Relaxed structures: Zr2PtGe2

One point defect at a time was put into Zr2PtGe2: Pt-on-Ge antisite; Zr vacancy; Pt vacancy. The perfect cell has 30 atoms. Its lattice was held, and the atoms relaxed.

A neutral Pt-on-Ge antisite in Zr2PtGe2 (P4/mbm), 30-atom cell, relaxed in r2SCAN:
{"group": "Amm2", "cell": {"a": 12.375, "b": 9.287, "c": 9.287}, "sites": [["Ge", "2a", 0, 0, 0.1287], ["Ge", "4c", 0.3337, 0, 0.1336], ["Ge", "4c", 0.3341, 0, 0.8667], ["Ge", "4d", 0, 0.1368, 0.5071], ["Ge", "8f", 0.333, 0.1332, 0.4992], ["Pt", "2a", 0, 0, 0.8665], ["Pt", "4d", 0, 0.2345, 0.2513], ["Pt", "8f", 0.3356, 0.2494, 0.7488], ["Zr", "2b", 0.5, 0, 0.3289], ["Zr", "2b", 0.5, 0, 0.6715], ["Zr", "4c", 0.1661, 0, 0.6756], ["Zr", "4c", 0.1667, 0, 0.3291], ["Zr", "4e", 0.5, 0.1722, 0.9989], ["Zr", "8f", 0.1678, 0.1703, 0.997]]}

A neutral Pt-on-Ge antisite in Zr2PtGe2 (P4/mbm), 30-atom cell, relaxed in PBEsol:
{"group": "Amm2", "cell": {"a": 12.244, "b": 9.238, "c": 9.238}, "sites": [["Ge", "2a", 0, 0, 0.1292], ["Ge", "4c", 0.3335, 0, 0.134], ["Ge", "4c", 0.3342, 0, 0.8662], ["Ge", "4d", 0, 0.137, 0.5069], ["Ge", "8f", 0.3331, 0.1338, 0.4992], ["Pt", "2a", 0, 0, 0.8666], ["Pt", "4d", 0, 0.2359, 0.2514], ["Pt", "8f", 0.3356, 0.2496, 0.7489], ["Zr", "2b", 0.5, 0, 0.3292], ["Zr", "2b", 0.5, 0, 0.6711], ["Zr", "4c", 0.1664, 0, 0.3296], ["Zr", "4c", 0.1665, 0, 0.6749], ["Zr", "4e", 0.5, 0.1718, 0.999], ["Zr", "8f", 0.1678, 0.1701, 0.9968]]}

A neutral Zr vacancy in Zr2PtGe2 (P4/mbm), 30-atom cell, relaxed in r2SCAN:
{"group": "Amm2", "cell": {"a": 12.375, "b": 9.287, "c": 9.287}, "sites": [["Ge", "2b", 0.5, 0, 0.1341], ["Ge", "2b", 0.5, 0, 0.8657], ["Ge", "4c", 0.1509, 0, 0.85], ["Ge", "4c", 0.1662, 0, 0.1328], ["Ge", "4e", 0.5, 0.1361, 0.5004], ["Ge", "8f", 0.1608, 0.1327, 0.5047], ["Pt", "4e", 0.5, 0.2485, 0.2504], ["Pt", "8f", 0.1793, 0.2474, 0.2513], ["Zr", "2a", 0, 0, 0.3364], ["Zr", "4c", 0.3324, 0, 0.3328], ["Zr", "4c", 0.3329, 0, 0.6722], ["Zr", "4d", 0, 0.1716, 0.9992], ["Zr", "8f", 0.3293, 0.1701, 0.9981]]}

A neutral Zr vacancy in Zr2PtGe2 (P4/mbm), 30-atom cell, relaxed in PBEsol:
{"group": "Amm2", "cell": {"a": 12.244, "b": 9.238, "c": 9.238}, "sites": [["Ge", "2b", 0.5, 0, 0.1349], ["Ge", "2b", 0.5, 0, 0.8658], ["Ge", "4c", 0.1501, 0, 0.8476], ["Ge", "4c", 0.1661, 0, 0.1317], ["Ge", "4e", 0.5, 0.1364, 0.5002], ["Ge", "8f", 0.1607, 0.1331, 0.5055], ["Pt", "4e", 0.5, 0.2488, 0.2502], ["Pt", "8f", 0.1784, 0.2464, 0.252], ["Zr", "2a", 0, 0, 0.3356], ["Zr", "4c", 0.3319, 0, 0.3331], ["Zr", "4c", 0.3332, 0, 0.6719], ["Zr", "4d", 0, 0.1709, 0.9999], ["Zr", "8f", 0.3295, 0.1697, 0.9981]]}

A neutral Pt vacancy in Zr2PtGe2 (P4/mbm), 30-atom cell, relaxed in r2SCAN:
{"group": "P4/m", "cell": {"a": 6.567, "c": 12.375}, "sites": [["Ge", "4j", 0.1254, 0.3523, 0], ["Ge", "8l", 0.1335, 0.3663, 0.3324], ["Pt", "1c", 0.5, 0.5, 0], ["Pt", "2g", 0, 0, 0.325], ["Pt", "2h", 0.5, 0.5, 0.3373], ["Zr", "4k", 0.1709, 0.6722, 0.5], ["Zr", "8l", 0.1762, 0.6678, 0.165]]}

A neutral Pt vacancy in Zr2PtGe2 (P4/mbm), 30-atom cell, relaxed in PBEsol:
{"group": "P4/m", "cell": {"a": 6.532, "c": 12.244}, "sites": [["Ge", "4j", 0.1251, 0.3502, 0], ["Ge", "8l", 0.1339, 0.3657, 0.3325], ["Pt", "1c", 0.5, 0.5, 0], ["Pt", "2g", 0, 0, 0.3265], ["Pt", "2h", 0.5, 0.5, 0.3369], ["Zr", "4k", 0.1702, 0.6721, 0.5], ["Zr", "8l", 0.1759, 0.6667, 0.1653]]}
